Relaxed structures: In2Al4N5As

In In2Al4N5As, every As atom was replaced by P or Sb. Each began in the structure of In2Al4N5As, and the atoms and the lattice relaxed within its symmetry.

In2Al4N5As (P3m1), relaxed in vdW-DF3-opt2 (Quantum ESPRESSO):
{"group": "P3m1", "cell": {"a": 3.379, "c": 16.9}, "sites": [["Al", "1b", "1/3", "2/3", 0.9966], ["Al", "1c", "2/3", "1/3", 0.1394], ["Al", "1c", "2/3", "1/3", 0.5312], ["Al", "1c", "2/3", "1/3", 0.8537], ["As", "1b", "1/3", "2/3", 0.4554], ["In", "1b", "1/3", "2/3", 0.3001], ["In", "1b", "1/3", "2/3", 0.6924], ["N", "1b", "1/3", "2/3", 0.109], ["N", "1b", "1/3", "2/3", 0.8231], ["N", "1c", "2/3", "1/3", 0.2517], ["N", "1c", "2/3", "1/3", 0.6414], ["N", "1c", "2/3", "1/3", 0.966]]}

In2Al4N5As (P3m1), relaxed in r2SCAN+D4 (VASP):
{"group": "P3m1", "cell": {"a": 3.363, "c": 16.69}, "sites": [["Al", "1b", "1/3", "2/3", 0.9968], ["Al", "1c", "2/3", "1/3", 0.1395], ["Al", "1c", "2/3", "1/3", 0.5305], ["Al", "1c", "2/3", "1/3", 0.854], ["As", "1b", "1/3", "2/3", 0.456], ["In", "1b", "1/3", "2/3", 0.3], ["In", "1b", "1/3", "2/3", 0.6917], ["N", "1b", "1/3", "2/3", 0.109], ["N", "1b", "1/3", "2/3", 0.8233], ["N", "1c", "2/3", "1/3", 0.2516], ["N", "1c", "2/3", "1/3", 0.6412], ["N", "1c", "2/3", "1/3", 0.9662]]}

In2Al4N5P (P3m1), relaxed in r2SCAN (VASP):
{"group": "P3m1", "cell": {"a": 3.356, "c": 16.57}, "sites": [["Al", "1b", "1/3", "2/3", 0.9977], ["Al", "1c", "2/3", "1/3", 0.1425], ["Al", "1c", "2/3", "1/3", 0.5251], ["Al", "1c", "2/3", "1/3", 0.8527], ["In", "1b", "1/3", "2/3", 0.3053], ["In", "1b", "1/3", "2/3", 0.6884], ["N", "1b", "1/3", "2/3", 0.1109], ["N", "1b", "1/3", "2/3", 0.821], ["N", "1c", "2/3", "1/3", 0.2554], ["N", "1c", "2/3", "1/3", 0.6372], ["N", "1c", "2/3", "1/3", 0.9659], ["P", "1b", "1/3", "2/3", 0.4579]]}

In2Al4N5P (P3m1), relaxed in PBEsol (VASP):
{"group": "P3m1", "cell": {"a": 3.349, "c": 16.597}, "sites": [["Al", "1b", "1/3", "2/3", 0.9974], ["Al", "1c", "2/3", "1/3", 0.142], ["Al", "1c", "2/3", "1/3", 0.526], ["Al", "1c", "2/3", "1/3", 0.8525], ["In", "1b", "1/3", "2/3", 0.3047], ["In", "1b", "1/3", "2/3", 0.6893], ["N", "1b", "1/3", "2/3", 0.1109], ["N", "1b", "1/3", "2/3", 0.8213], ["N", "1c", "2/3", "1/3", 0.2552], ["N", "1c", "2/3", "1/3", 0.6381], ["N", "1c", "2/3", "1/3", 0.9661], ["P", "1b", "1/3", "2/3", 0.4567]]}

In2Al4N5P (P3m1), relaxed in vdW-DF3-opt2 (Quantum ESPRESSO):
{"group": "P3m1", "cell": {"a": 3.365, "c": 16.718}, "sites": [["Al", "1b", "1/3", "2/3", 0.9975], ["Al", "1c", "2/3", "1/3", 0.1424], ["Al", "1c", "2/3", "1/3", 0.5257], ["Al", "1c", "2/3", "1/3", 0.8523], ["In", "1b", "1/3", "2/3", 0.3054], ["In", "1b", "1/3", "2/3", 0.6891], ["N", "1b", "1/3", "2/3", 0.1109], ["N", "1b", "1/3", "2/3", 0.8208], ["N", "1c", "2/3", "1/3", 0.2556], ["N", "1c", "2/3", "1/3", 0.6376], ["N", "1c", "2/3", "1/3", 0.9657], ["P", "1b", "1/3", "2/3", 0.4571]]}

In2Al4N5P (P3m1), relaxed in r2SCAN+D4 (VASP):
{"group": "P3m1", "cell": {"a": 3.345, "c": 16.533}, "sites": [["Al", "1b", "1/3", "2/3", 0.9976], ["Al", "1c", "2/3", "1/3", 0.1423], ["Al", "1c", "2/3", "1/3", 0.5252], ["Al", "1c", "2/3", "1/3", 0.8528], ["In", "1b", "1/3", "2/3", 0.3052], ["In", "1b", "1/3", "2/3", 0.6887], ["N", "1b", "1/3", "2/3", 0.1108], ["N", "1b", "1/3", "2/3", 0.8212], ["N", "1c", "2/3", "1/3", 0.2551], ["N", "1c", "2/3", "1/3", 0.6373], ["N", "1c", "2/3", "1/3", 0.966], ["P", "1b", "1/3", "2/3", 0.4576]]}

In2Al4N5Sb (P3m1), unstable to distortion according to a learned potential, relaxed in PBEsol (VASP):
{"group": "P3m1", "cell": {"a": 3.245, "c": 18.881}, "sites": [["Al", "1b", "1/3", "2/3", 0.9947], ["Al", "1c", "2/3", "1/3", 0.1249], ["Al", "1c", "2/3", "1/3", 0.5716], ["Al", "1c", "2/3", "1/3", 0.8642], ["In", "1b", "1/3", "2/3", 0.2729], ["In", "1b", "1/3", "2/3", 0.7192], ["N", "1b", "1/3", "2/3", 0.0942], ["N", "1b", "1/3", "2/3", 0.8343], ["N", "1c", "2/3", "1/3", 0.2235], ["N", "1c", "2/3", "1/3", 0.6709], ["N", "1c", "2/3", "1/3", 0.9638], ["Sb", "1b", "1/3", "2/3", 0.4259]]}

In2Al4N5Sb (P3m1), unstable to distortion according to a learned potential, relaxed in vdW-DF3-opt2 (Quantum ESPRESSO):
{"group": "P3m1", "cell": {"a": 3.257, "c": 19.231}, "sites": [["Al", "1b", "1/3", "2/3", 0.9948], ["Al", "1c", "2/3", "1/3", 0.1236], ["Al", "1c", "2/3", "1/3", 0.5759], ["Al", "1c", "2/3", "1/3", 0.8656], ["In", "1b", "1/3", "2/3", 0.2701], ["In", "1b", "1/3", "2/3", 0.7223], ["N", "1b", "1/3", "2/3", 0.0929], ["N", "1b", "1/3", "2/3", 0.8359], ["N", "1c", "2/3", "1/3", 0.2209], ["N", "1c", "2/3", "1/3", 0.6742], ["N", "1c", "2/3", "1/3", 0.9639], ["Sb", "1b", "1/3", "2/3", 0.4198]]}

In2Al4N5Sb (P3m1), unstable to distortion according to a learned potential, relaxed in r2SCAN+D4 (VASP):
{"group": "P3m1", "cell": {"a": 3.225, "c": 19.502}, "sites": [["Al", "1b", "1/3", "2/3", 0.9948], ["Al", "1c", "2/3", "1/3", 0.1206], ["Al", "1c", "2/3", "1/3", 0.5848], ["Al", "1c", "2/3", "1/3", 0.8686], ["In", "1b", "1/3", "2/3", 0.2637], ["In", "1b", "1/3", "2/3", 0.7279], ["N", "1b", "1/3", "2/3", 0.0904], ["N", "1b", "1/3", "2/3", 0.8392], ["N", "1c", "2/3", "1/3", 0.2153], ["N", "1c", "2/3", "1/3", 0.6803], ["N", "1c", "2/3", "1/3", 0.9644], ["Sb", "1b", "1/3", "2/3", 0.4101]]}
